Relaxed structures: FeAlF5

Films of FeAlF5 with (100) faces were cut to different thicknesses. Each has the bulk's composition, and bare surfaces. The in-plane lattice was held at the bulk's, and all atoms relaxed.

FeAlF5 (Immm), spin-polarized, relaxed in PBEsol (GPAW):
{"group": "Immm", "cell": {"a": 3.587, "b": 6.2, "c": 7.487}, "sites": [["Al", "2c", 0, 0, 0.5], ["F", "2d", 0, 0.5, 0], ["F", "4h", 0, 0.2954, 0.5], ["F", "4i", 0, 0, 0.2582], ["Fe", "2a", 0, 0, 0]]}

The (100) surface of FeAlF5 (Immm), 3.6 Å film, spin-polarized, relaxed in PBEsol (GPAW):
14
Lattice="6.1995 0 0 0 7.4871 0 0 0 14.7937" pbc="T T F"
F 0 3.744 6.227
F 1.465 0 6.255
F 4.734 0 6.255
F 3.1 1.877 6.662
F 3.1 5.61 6.662
Al 3.1 0 6.88
Fe 3.1 3.744 7.132
Fe 0 0 7.661
Al 0 3.744 7.914
F 0 1.867 8.132
F 0 5.621 8.132
F 1.634 3.744 8.538
F 4.565 3.744 8.538
F 3.1 0 8.566

The (100) surface of FeAlF5 (Immm), 5.4 Å film, spin-polarized, relaxed in PBEsol (GPAW):
21
Lattice="6.1995 0 0 0 7.4871 0 0 0 16.5874" pbc="T T F"
F 3.1 1.827 6.167
F 3.1 5.66 6.167
F 1.364 0 6.503
Al 3.1 0 6.54
F 4.836 0 6.503
F 0 3.744 6.55
Fe 3.1 3.744 6.629
Fe 0 0 8.294
F 3.1 0 8.294
F 0 1.891 8.294
Al 0 3.744 8.294
F 1.885 3.744 8.294
F 4.315 3.744 8.294
F 0 5.596 8.294
Al 3.1 0 10.047
F 0 3.744 10.037
Fe 3.1 3.744 9.958
F 1.364 0 10.084
F 4.836 0 10.084
F 3.1 1.827 10.421
F 3.1 5.66 10.421

The (100) surface of FeAlF5 (Immm), 7.2 Å film, spin-polarized, relaxed in PBEsol (GPAW):
28
Lattice="6.1995 0 0 0 7.4871 0 0 0 18.3811" pbc="T T F"
F 3.1 1.831 6.306
F 3.1 5.656 6.306
F 0 3.744 6.405
F 1.371 0 6.451
F 4.829 0 6.451
Al 3.1 0 6.66
Fe 3.1 3.744 6.758
Fe 0 0 8.067
Al 0 3.744 8.121
F 0 1.913 8.26
F 1.833 3.744 8.34
F 4.366 3.744 8.34
F 0 5.574 8.26
F 3.1 0 8.397
F 1.267 0 10.041
F 4.933 0 10.041
F 0 3.744 9.984
F 3.1 1.83 10.122
F 3.1 5.657 10.122
Al 3.1 0 10.26
Fe 3.1 3.744 10.314
Fe 0 0 11.623
Al 0 3.744 11.721
F 1.729 3.744 11.93
F 4.47 3.744 11.93
F 3.1 0 11.977
F 0 1.913 12.075
F 0 5.575 12.075

The (100) surface of FeAlF5 (Immm), 9.0 Å film, spin-polarized, relaxed in PBEsol (GPAW):
35
Lattice="6.1995 0 0 0 7.4871 0 0 0 20.1748" pbc="T T F"
F 3.1 1.827 6.205
F 3.1 5.66 6.205
F 1.359 0 6.48
F 4.841 0 6.48
F 0 3.744 6.502
Al 3.1 0 6.568
Fe 3.1 3.744 6.687
Fe 0 0 8.194
Al 0 3.744 8.231
F 3.1 0 8.308
F 0 1.916 8.329
F 1.856 3.744 8.328
F 4.344 3.744 8.328
F 0 5.571 8.329
F 1.283 0 10.087
Al 3.1 0 10.087
F 4.916 0 10.087
F 3.1 1.815 10.087
F 0 3.744 10.087
Fe 3.1 3.744 10.087
F 3.1 5.672 10.087
F 0 1.916 11.846
F 1.856 3.744 11.847
F 4.344 3.744 11.847
F 0 5.571 11.846
F 3.1 0 11.867
Al 0 3.744 11.943
Fe 0 0 11.981
Fe 3.1 3.744 13.488
Al 3.1 0 13.607
F 1.359 0 13.694
F 4.841 0 13.694
F 0 3.744 13.673
F 3.1 1.827 13.97
F 3.1 5.66 13.97
